Relaxed structures: MnCoNiAl

Shear strain was applied to MnCoNiAl between [110] and [001]. The strain is the decrease of the right angle between them, in hundredths of a radian. Only the atoms relaxed in the strained cells.

MnCoNiAl (P4mm), +0.75% shear strain between [110] and [001], spin-polarized, relaxed in PBEsol (GPAW):
{"group": "Cm", "cell": {"a": 4.082, "b": 4.082, "c": 5.562, "beta": 90.43}, "sites": [["Al", "2a", 0.0002, 0, 0.4976], ["Co", "2a", 0.0001, 0.5, 0.247], ["Mn", "2a", 0.4999, 0.5, 0.0044], ["Ni", "2a", 0.4998, 0, 0.751]]}

MnCoNiAl (P4mm), +1.5% shear strain between [110] and [001], spin-polarized, relaxed in PBEsol (GPAW):
{"group": "Cm", "cell": {"a": 4.082, "b": 4.082, "c": 5.562, "beta": 90.86}, "sites": [["Al", "2a", 0.0003, 0, 0.4976], ["Co", "2a", 0.0002, 0.5, 0.247], ["Mn", "2a", 0.4999, 0.5, 0.0044], ["Ni", "2a", 0.4997, 0, 0.751]]}

MnCoNiAl (P4mm), +2.25% shear strain between [110] and [001], spin-polarized, relaxed in PBEsol (GPAW):
{"group": "Cm", "cell": {"a": 4.083, "b": 4.082, "c": 5.563, "beta": 91.29}, "sites": [["Al", "2a", 0.0005, 0, 0.4976], ["Co", "2a", 0.0002, 0.5, 0.247], ["Mn", "2a", 0.4998, 0.5, 0.0044], ["Ni", "2a", 0.4995, 0, 0.751]]}
